Relaxed structures: HfIrGa5

One point defect at a time was put into HfIrGa5: Ga-on-Ir antisite; Hf interstitial. The perfect cell has 28 atoms. Its lattice was held, and the atoms relaxed.

A neutral Ga-on-Ir antisite in HfIrGa5 (P4/mmm), 28-atom cell, relaxed in r2SCAN (VASP):
{"group": "I4/mmm", "cell": {"a": 8.436, "c": 13.243}, "sites": [["Ga", "2a", 0, 0, 0], ["Ga", "8f", 0.25, 0.25, 0.25], ["Ga", "16n", 0, 0.2501, 0.3949], ["Ga", "16n", 0, 0.2526, 0.1061], ["Hf", "4d", 0, 0.5, 0.25], ["Hf", "4e", 0, 0, 0.2481], ["Ir", "2b", 0, 0, 0.5], ["Ir", "4c", 0, 0.5, 0]]}

A neutral Ga-on-Ir antisite in HfIrGa5 (P4/mmm), 28-atom cell, relaxed in PBEsol (VASP):
{"group": "I4/mmm", "cell": {"a": 8.425, "c": 13.148}, "sites": [["Ga", "2a", 0, 0, 0], ["Ga", "8f", 0.25, 0.25, 0.25], ["Ga", "16n", 0, 0.2503, 0.3947], ["Ga", "16n", 0, 0.2523, 0.1066], ["Hf", "4d", 0, 0.5, 0.25], ["Hf", "4e", 0, 0, 0.2491], ["Ir", "2b", 0, 0, 0.5], ["Ir", "4c", 0, 0.5, 0]]}

A neutral Hf interstitial in HfIrGa5 (P4/mmm), 28-atom cell, relaxed in r2SCAN (VASP):
{"group": "I4mm", "cell": {"a": 8.436, "c": 13.243}, "sites": [["Ga", "2a", 0, 0, 0.2454], ["Ga", "2a", 0, 0, 0.7698], ["Ga", "4b", 0, 0.5, 0.2628], ["Ga", "8d", 0, 0.2343, 0.3904], ["Ga", "8d", 0, 0.2364, 0.1055], ["Ga", "8d", 0, 0.249, 0.9019], ["Ga", "8d", 0, 0.3241, 0.6013], ["Hf", "2a", 0, 0, 0.5693], ["Hf", "8c", 0.2332, 0.2332, 0.7494], ["Ir", "8c", 0.245, 0.245, 0.5001]]}

A neutral Hf interstitial in HfIrGa5 (P4/mmm), 28-atom cell, relaxed in PBEsol (VASP):
{"group": "I4mm", "cell": {"a": 8.425, "c": 13.148}, "sites": [["Ga", "2a", 0, 0, 0.2475], ["Ga", "2a", 0, 0, 0.7696], ["Ga", "4b", 0, 0.5, 0.2629], ["Ga", "8d", 0, 0.2338, 0.1062], ["Ga", "8d", 0, 0.2387, 0.389], ["Ga", "8d", 0, 0.2487, 0.9022], ["Ga", "8d", 0, 0.3233, 0.6016], ["Hf", "2a", 0, 0, 0.568], ["Hf", "8c", 0.2326, 0.2326, 0.7492], ["Ir", "8c", 0.2438, 0.2438, 0.5001]]}
